Computed properties of AlVTe4 (P2/m)

The starting structure is that of CrTe2 (P-3m1), with Cr replaced by equal parts of Al and V in one ordered arrangement.

Method
PBE+D3(BJ): plane-wave DFT (GPAW), gave the structure
LDA: plane-wave DFT (VASP), at the PBE+D3(BJ) geometry

Computing times, on virtual CPUs of a shared server
Method | k-points | One run
PBE+D3(BJ) (GPAW) | 7×11×6 | 2.3 min on 8 CPUs
LDA (VASP) | 7×11×6 | not given
One run is the wall time to compute the 6-atom cell from scratch, at fixed geometry with those k-points, plus any analysis of its bands, orbitals and charges, which differs between methods.

The density of states is a broadened average over interpolated bands, and can be 20% or more from the value at the Fermi level itself. Bulk AlVTe4 was computed with parallel spins. At its relaxed geometry under PBE+D3(BJ), one antiparallel start ends about 35 meV per magnetic atom higher, and no other order was tried.

Structure
{"space_group": "P2/m (No. 10)", "abc_angstrom": [6.115, 3.649, 6.81], "angles": [90, 91.24, 90], "sites": [["Al", "1h", 0.5, 0.5, 0.5], ["V", "1d", 0.5, 0, 0], ["Te", "2n", 0.2342, 0.5, 0.1617], ["Te", "2m", 0.2372, 0, 0.6799]]}

Properties
Method | Formation energy (eV/atom) | Spin moment per atom (μB) | Volume per atom (Å³) | Density of states at E_F (states/eV per atom)
PBE+D3(BJ) | −0.241 | 0.15 | 25.32 | 0.61
LDA | n/a | 0.05 | n/a | 0.66

It has no band gap in PBE+D3(BJ), and the states at the Fermi level are mainly V d and Te p.